Relaxed structures: VMnIrNi

One point defect at a time was put into VMnIrNi: Ni vacancy; Mn-on-Ir antisite. The perfect cell has 32 atoms. Its lattice was held, and the atoms relaxed.

VMnIrNi (Pmmm), spin-polarized, relaxed in r2SCAN (our DFT code) (doubtful):
{"group": "Pmmm", "cell": {"a": 3.653, "b": 3.672, "c": 3.808}, "sites": [["Ir", "1f", 0.5, 0.5, 0], ["Mn", "1g", 0, 0.5, 0.5], ["Ni", "1d", 0.5, 0, 0.5], ["V", "1a", 0, 0, 0]]}

A neutral Ni vacancy in VMnIrNi (Pmmm), 32-atom cell, spin-polarized, relaxed in r2SCAN (our DFT code) (doubtful):
{"group": "Fmmm", "cell": {"a": 7.306, "b": 14.689, "c": 15.233}, "sites": [["Ir", "16m", 0, 0.1245, 0.1242], ["Ir", "16m", 0, 0.1245, 0.3741], ["Mn", "16k", 0.25, 0.1246, 0.25], ["Mn", "16o", 0.2483, 0.1245, 0.5], ["Ni", "4a", 0, 0, 0], ["Ni", "8c", 0, 0.25, 0.25], ["Ni", "8h", 0, 0.2488, 0.5], ["Ni", "8i", 0, 0, 0.2479], ["V", "16j", 0.25, 0.25, 0.1245], ["V", "16n", 0.2423, 0, 0.3758]]}

A neutral Ni vacancy in VMnIrNi (Pmmm), 32-atom cell, spin-polarized, relaxed in PBEsol (Quantum ESPRESSO) (doubtful):
{"group": "Fmmm", "cell": {"a": 7.344, "b": 14.325, "c": 14.633}, "sites": [["Ir", "16m", 0, 0.1244, 0.124], ["Ir", "16m", 0, 0.1245, 0.3755], ["Mn", "16k", 0.25, 0.1242, 0.25], ["Mn", "16o", 0.2491, 0.1253, 0], ["Ni", "4b", 0, 0, 0.5], ["Ni", "8c", 0, 0.25, 0.25], ["Ni", "8h", 0, 0.2491, 0], ["Ni", "8i", 0, 0, 0.2504], ["V", "16j", 0.25, 0.25, 0.1247], ["V", "16n", 0.2444, 0, 0.1221]]}

A neutral Ni vacancy in VMnIrNi (Pmmm), 32-atom cell, spin-polarized, relaxed in LDA (our DFT code) (doubtful):
{"group": "Fmmm", "cell": {"a": 7.296, "b": 14.164, "c": 14.382}, "sites": [["Ir", "16m", 0, 0.1244, 0.3763], ["Ir", "16m", 0, 0.1244, 0.1248], ["Mn", "16k", 0.25, 0.1244, 0.25], ["Mn", "16o", 0.249, 0.1256, 0.5], ["Ni", "4a", 0, 0, 0], ["Ni", "8c", 0, 0.25, 0.25], ["Ni", "8h", 0, 0.2496, 0.5], ["Ni", "8i", 0, 0, 0.2499], ["V", "16j", 0.25, 0.25, 0.1251], ["V", "16n", 0.2451, 0, 0.3781]]}

A neutral Ni vacancy in VMnIrNi (Pmmm), 32-atom cell, spin-polarized, relaxed in r2SCAN+rVV10 (our DFT code) (doubtful):
{"group": "Fmmm", "cell": {"a": 7.289, "b": 14.636, "c": 15.15}, "sites": [["Ir", "16m", 0, 0.1244, 0.3758], ["Ir", "16m", 0, 0.1245, 0.1256], ["Mn", "16k", 0.25, 0.1246, 0.25], ["Mn", "16o", 0.2483, 0.1245, 0], ["Ni", "4b", 0, 0, 0.5], ["Ni", "8c", 0, 0.25, 0.25], ["Ni", "8h", 0, 0.249, 0], ["Ni", "8i", 0, 0, 0.2521], ["V", "16j", 0.25, 0.25, 0.1245], ["V", "16n", 0.2421, 0, 0.124]]}

A neutral Mn-on-Ir antisite in VMnIrNi (Pmmm), 32-atom cell, spin-polarized, relaxed in r2SCAN (our DFT code) (doubtful):
{"group": "Fmmm", "cell": {"a": 7.306, "b": 14.689, "c": 15.233}, "sites": [["Ir", "4a", 0, 0, 0], ["Ir", "8c", 0, 0.25, 0.25], ["Ir", "8h", 0, 0.2476, 0.5], ["Ir", "8i", 0, 0, 0.2518], ["Mn", "4b", 0, 0, 0.5], ["Mn", "16j", 0.25, 0.25, 0.1253], ["Mn", "16n", 0.2457, 0, 0.1264], ["Ni", "16m", 0, 0.1234, 0.376], ["Ni", "16m", 0, 0.1257, 0.1254], ["V", "16k", 0.25, 0.1257, 0.25], ["V", "16o", 0.2449, 0.1255, 0]]}

A neutral Mn-on-Ir antisite in VMnIrNi (Pmmm), 32-atom cell, spin-polarized, relaxed in PBEsol (Quantum ESPRESSO) (doubtful):
{"group": "Fmmm", "cell": {"a": 7.344, "b": 14.325, "c": 14.633}, "sites": [["Ir", "4a", 0, 0, 0], ["Ir", "8c", 0, 0.25, 0.25], ["Ir", "8h", 0, 0.2498, 0], ["Ir", "8i", 0, 0, 0.2502], ["Mn", "4b", 0, 0, 0.5], ["Mn", "16j", 0.25, 0.25, 0.1249], ["Mn", "16n", 0.248, 0, 0.376], ["Ni", "16m", 0, 0.1237, 0.3758], ["Ni", "16m", 0, 0.1247, 0.1249], ["V", "16k", 0.25, 0.1246, 0.25], ["V", "16o", 0.244, 0.1214, 0.5]]}

A neutral Mn-on-Ir antisite in VMnIrNi (Pmmm), 32-atom cell, spin-polarized, relaxed in LDA (our DFT code) (doubtful):
{"group": "Fmmm", "cell": {"a": 7.296, "b": 14.164, "c": 14.382}, "sites": [["Ir", "4a", 0, 0, 0], ["Ir", "8c", 0, 0.25, 0.25], ["Ir", "8h", 0, 0.2493, 0], ["Ir", "8i", 0, 0, 0.25], ["Mn", "4b", 0, 0, 0.5], ["Mn", "16j", 0.25, 0.25, 0.1249], ["Mn", "16n", 0.2449, 0, 0.3775], ["Ni", "16m", 0, 0.1243, 0.3758], ["Ni", "16m", 0, 0.1247, 0.125], ["V", "16k", 0.25, 0.1248, 0.25], ["V", "16o", 0.2432, 0.1214, 0.5]]}

A neutral Mn-on-Ir antisite in VMnIrNi (Pmmm), 32-atom cell, spin-polarized, relaxed in r2SCAN+rVV10 (our DFT code) (doubtful):
{"group": "Fmmm", "cell": {"a": 7.289, "b": 14.636, "c": 15.15}, "sites": [["Ir", "4a", 0, 0, 0], ["Ir", "8c", 0, 0.25, 0.25], ["Ir", "8h", 0, 0.2478, 0.5], ["Ir", "8i", 0, 0, 0.2517], ["Mn", "4b", 0, 0, 0.5], ["Mn", "16j", 0.25, 0.25, 0.1253], ["Mn", "16n", 0.246, 0, 0.1263], ["Ni", "16m", 0, 0.1234, 0.3761], ["Ni", "16m", 0, 0.1256, 0.1254], ["V", "16k", 0.25, 0.1256, 0.25], ["V", "16o", 0.2455, 0.1253, 0]]}
